Relaxed structures: Mg2Ag3In

The amount of Ga in Mg2Ag3In was varied, by putting it in place of one In atom in cells of 36 and 24 atoms. In each cell the atoms and the lattice relaxed.

Mg2Ag3In (Cmmm), relaxed in PBEsol:
{"group": "Cmmm", "cell": {"a": 4.716, "b": 14.15, "c": 6.524}, "sites": [["Ag", "4l", 0, 0.5, 0.2377], ["Ag", "8n", 0, 0.1665, 0.2421], ["In", "4j", 0, 0.3378, 0.5], ["Mg", "2a", 0, 0, 0], ["Mg", "2d", 0, 0, 0.5], ["Mg", "4i", 0, 0.3336, 0]]}

Mg2Ag3In (Cmmm), relaxed in HSE06:
{"group": "Cmmm", "cell": {"a": 4.778, "b": 14.317, "c": 6.623}, "sites": [["Ag", "4l", 0, 0.5, 0.2384], ["Ag", "8n", 0, 0.1662, 0.2412], ["In", "4j", 0, 0.3373, 0.5], ["Mg", "2a", 0, 0, 0], ["Mg", "2d", 0, 0, 0.5], ["Mg", "4i", 0, 0.334, 0]]}

Mg2Ag3In (Cmmm), relaxed in HSEsol:
{"group": "Cmmm", "cell": {"a": 4.718, "b": 14.138, "c": 6.542}, "sites": [["Ag", "4l", 0, 0.5, 0.2394], ["Ag", "8n", 0, 0.1667, 0.2427], ["In", "4j", 0, 0.3373, 0.5], ["Mg", "2a", 0, 0, 0], ["Mg", "2d", 0, 0, 0.5], ["Mg", "4i", 0, 0.3341, 0]]}

Ga substituting for In in Mg2Ag3In (Cmmm), 16.7% Ga, relaxed in r2SCAN:
36
Lattice="-4.683 0 6.7271 7.0076 -7.0163 -0.0122 7.0076 7.0163 -0.0122" pbc="T T T"
Mg 4.672 -4.662 -0.008
Mg 6.979 -2.34 0.048
Mg 11.679 -2.335 -0.02
Mg 4.672 -0.029 -0.008
Mg 9.337 0.013 0.009
Mg 2.323 2.325 -0.001
Ag 7.009 -4.704 1.611
Ag 9.343 -2.332 1.617
Ag 2.331 -0.074 1.608
Ag 7 0.001 1.599
Ag 11.693 0.003 1.565
Ag 4.667 2.318 1.585
Ag 9.346 2.426 1.647
Ag 7.105 4.692 1.63
Ag 4.574 -2.333 1.681
Mg 9.338 0.021 3.343
In 6.993 2.283 3.34
In 4.692 4.723 3.336
In 4.675 -4.734 3.359
In 6.976 -2.293 3.363
Ga 2.33 -2.23 3.355
Mg 0.008 -0.005 3.357
Mg 4.652 -0.005 3.354
In 2.33 2.262 3.355
Ag 0.087 -2.333 5.03
Ag 2.322 -4.591 5.052
Ag 4.563 -2.324 5.068
Ag 2.329 -0.074 5.103
Ag -2.339 0.001 5.112
Ag 6.982 0.003 5.121
Ag -0.006 2.318 5.126
Ag 4.659 2.312 5.087
Ag 2.325 4.685 5.081
Mg 2.331 -7.004 6.69
Mg 2.337 2.325 6.712
Mg 4.689 4.677 6.65

Ga substituting for In in Mg2Ag3In (Cmmm), 16.7% Ga, relaxed in PBEsol:
36
Lattice="-4.6524 0 6.6769 6.9602 -6.9674 -0.0133 6.9602 6.9674 -0.0133" pbc="T T T"
Mg 4.64 -4.625 -0.009
Mg 6.93 -2.323 0.048
Mg 11.6 -2.319 -0.022
Mg 4.64 -0.031 -0.009
Mg 9.272 0.013 0.005
Mg 2.306 2.309 0
Ag 6.96 -4.668 1.603
Ag 9.278 -2.317 1.61
Ag 2.317 -0.077 1.604
Ag 6.952 0 1.59
Ag 11.612 0.006 1.552
Ag 4.636 2.302 1.575
Ag 9.283 2.411 1.635
Ag 7.059 4.658 1.621
Ag 4.542 -2.317 1.677
In 4.642 -4.699 3.334
In 6.927 -2.279 3.34
Ga 2.314 -2.227 3.33
Mg 0.004 -0.002 3.329
Mg 4.624 -0.002 3.33
Mg 9.274 0.022 3.316
In 2.314 2.247 3.33
In 6.946 2.269 3.312
In 4.661 4.689 3.306
Ag 2.305 -4.556 5.011
Ag 0.085 -2.317 4.983
Ag 4.529 -2.31 5.025
Ag 4.628 2.3 5.043
Ag 2.31 4.65 5.036
Ag 2.311 -0.077 5.056
Ag -2.325 0 5.069
Ag 6.936 0.006 5.081
Ag -0.008 2.302 5.084
Mg 2.316 -6.955 6.64
Mg 4.658 4.644 6.598
Mg 2.321 2.309 6.659

Ga substituting for In in Mg2Ag3In (Cmmm), 16.7% Ga, relaxed in HSE06:
36
Lattice="-4.7102 0 6.7768 7.0475 -7.0553 -0.0129 7.0475 7.0553 -0.0129" pbc="T T T"
Mg 4.698 -4.694 -0.009
Mg 7.023 -2.346 0.041
Mg 11.746 -2.343 -0.022
Mg 4.698 -0.024 -0.009
Mg 9.39 0.01 0.002
Mg 2.339 2.334 0.002
Ag 7.048 -4.729 1.617
Ag 9.397 -2.341 1.623
Ag 2.346 -0.073 1.635
Ag 7.041 0.003 1.62
Ag 11.756 0.003 1.585
Ag 4.697 2.332 1.596
Ag 9.397 2.426 1.644
Ag 7.136 4.718 1.639
Ag 4.609 -2.341 1.68
In 4.696 -4.746 3.38
Ga 2.343 -2.269 3.38
In 7.018 -2.316 3.384
Mg 0.004 -0.004 3.381
Mg 4.683 -0.004 3.379
Mg 9.391 0.02 3.367
In 2.343 2.287 3.38
In 7.037 2.309 3.367
In 4.716 4.74 3.363
Ag 2.337 -4.63 5.103
Ag 0.078 -2.341 5.079
Ag 4.598 -2.337 5.108
Ag 2.341 -0.073 5.124
Ag -2.355 0.003 5.14
Ag 7.026 0.003 5.149
Ag 4.686 2.326 5.13
Ag 2.337 4.714 5.124
Ag -0.011 2.332 5.164
Mg 2.344 -7.046 6.745
Mg 4.711 4.709 6.705
Mg 2.347 2.334 6.758

Ga substituting for In in Mg2Ag3In (Cmmm), 16.7% Ga, relaxed in HSEsol:
36
Lattice="-4.6505 0 6.6955 6.9599 -6.9635 -0.0115 6.9599 6.9635 -0.0115" pbc="T T T"
Mg 4.64 -4.633 -0.008
Mg 6.932 -2.315 0.042
Mg 11.6 -2.312 -0.019
Mg 4.64 -0.029 -0.008
Mg 9.273 0.012 0.005
Mg 2.307 2.301 -0.001
Ag 6.961 -4.66 1.61
Ag 9.277 -2.317 1.614
Ag 2.317 -0.072 1.622
Ag 6.954 -0.002 1.608
Ag 11.611 0.003 1.573
Ag 4.636 2.304 1.583
Ag 9.283 2.408 1.644
Ag 7.052 4.653 1.631
Ag 4.549 -2.318 1.678
In 4.644 -4.69 3.344
In 6.931 -2.286 3.349
Ga 2.315 -2.235 3.34
Mg 0.004 -0.003 3.34
Mg 4.626 -0.003 3.34
Mg 9.275 0.021 3.329
In 2.315 2.258 3.34
In 6.945 2.274 3.325
In 4.658 4.677 3.32
Ag 2.307 -4.555 5.025
Ag 0.08 -2.318 5.002
Ag 4.537 -2.311 5.037
Ag 2.312 -0.072 5.058
Ag -2.325 -0.002 5.072
Ag 6.938 0.003 5.084
Ag -0.006 2.304 5.097
Ag 4.629 2.303 5.059
Ag 2.312 4.647 5.054
Mg 4.657 4.649 6.627
Mg 2.317 -6.951 6.663
Mg 2.322 2.301 6.681

Ga substituting for In in Mg2Ag3In (Cmmm), 25% Ga, relaxed in r2SCAN:
24
Lattice="2.3883 -7.0607 0 4.7033 -0.0244 6.6154 -4.7033 0.0244 6.6154" pbc="T T T"
Mg 2.383 -7.06 0.033
Ag 2.374 -4.613 1.627
Ag 0.114 -2.33 1.654
Mg 2.393 -7.027 3.308
In 0.032 -4.741 3.308
Ga 2.371 -2.258 3.308
Ag 0.01 -7.027 5.028
Ag 2.374 -4.613 4.988
Ag 0.114 -2.33 4.961
Ag 2.364 -0.108 5.025
Mg -2.341 -2.339 6.529
Mg 2.383 -7.06 6.583
Mg 0.031 -4.704 6.639
Mg 4.734 -4.729 6.592
Mg 2.362 -2.364 6.702
Ag 4.714 -7.052 8.203
Ag 2.393 -4.76 8.219
Ag -2.339 -0.084 8.205
Ag -0.09 -2.346 8.262
In 0.026 -4.796 9.923
In 2.36 -2.316 9.923
Mg -0.015 -0.023 9.923
Ag 2.393 -4.76 11.627
Ag -0.09 -2.346 11.584

Ga substituting for In in Mg2Ag3In (Cmmm), 25% Ga, relaxed in PBEsol:
24
Lattice="2.3735 -7.015 0 4.6724 -0.0248 6.5651 -4.6724 0.0248 6.5651" pbc="T T T"
Mg -0.007 0 0.035
Ag 2.358 -4.579 1.616
Ag 0.118 -2.316 1.648
Mg 2.374 -6.978 3.283
In 0.033 -4.707 3.283
Ga 2.358 -2.255 3.283
Ag 2.358 -4.579 4.949
Ag 0.118 -2.316 4.917
Ag 0.007 -6.979 4.986
Ag 2.349 -0.112 4.981
Mg 4.704 -4.696 6.54
Mg -2.324 -2.324 6.474
Mg -0.007 0 6.53
Mg 0.031 -4.672 6.59
Mg 2.348 -2.349 6.656
Ag 4.679 -7.004 8.144
Ag -2.324 -0.087 8.149
Ag 2.379 -4.731 8.161
Ag -0.091 -2.331 8.204
In 0.025 -4.764 9.848
In 2.346 -2.304 9.848
Mg -0.014 -0.021 9.848
Ag 2.379 -4.731 11.534
Ag -0.091 -2.331 11.491

Ga substituting for In in Mg2Ag3In (Cmmm), 25% Ga, relaxed in HSE06:
24
Lattice="2.3985 -7.0989 0 4.7322 -0.0215 6.6623 -4.7322 0.0215 6.6623" pbc="T T T"
Mg -0.004 -0.001 0.029
Ag 2.384 -4.649 1.631
Ag 0.104 -2.339 1.66
Mg 2.404 -7.066 3.331
In 0.029 -4.756 3.331
Ga 2.385 -2.288 3.331
Ag 2.384 -4.649 5.031
Ag 0.104 -2.339 5.002
Ag 2.378 -0.102 5.05
Ag 0.01 -7.068 5.053
Mg 4.759 -4.755 6.641
Mg -2.357 -2.349 6.584
Mg -0.004 -0.001 6.633
Mg 0.027 -4.733 6.684
Mg 2.375 -2.371 6.741
Ag 4.742 -7.089 8.271
Ag 2.402 -4.784 8.274
Ag -0.083 -2.359 8.315
Ag -2.355 -0.081 8.275
In 0.019 -4.81 9.993
In 2.374 -2.337 9.993
Mg -0.014 -0.02 9.993
Ag 2.402 -4.784 11.713
Ag -0.083 -2.359 11.672

Ga substituting for In in Mg2Ag3In (Cmmm), 25% Ga, relaxed in HSEsol:
24
Lattice="2.3755 -7.0135 0 4.6755 -0.0251 6.5744 -4.6755 0.0251 6.5744" pbc="T T T"
Mg 2.371 -7.012 0.032
Ag 2.359 -4.577 1.626
Ag 0.109 -2.316 1.653
Mg 2.378 -6.978 3.287
In 0.029 -4.703 3.287
Ga 2.358 -2.261 3.287
Ag 2.359 -4.577 4.948
Ag 0.109 -2.316 4.922
Ag 0.012 -6.981 4.983
Ag 2.351 -0.109 4.976
Mg 2.371 -7.012 6.543
Mg -2.326 -2.318 6.494
Mg 0.03 -4.677 6.597
Mg 4.706 -4.702 6.552
Mg 2.349 -2.343 6.655
Ag 4.688 -7.007 8.166
Ag 2.378 -4.722 8.175
Ag -0.083 -2.335 8.22
Ag -2.325 -0.084 8.173
In 0.027 -4.758 9.862
In 2.348 -2.309 9.862
Mg -0.011 -0.02 9.862
Ag 2.378 -4.722 11.548
Ag -0.083 -2.335 11.504
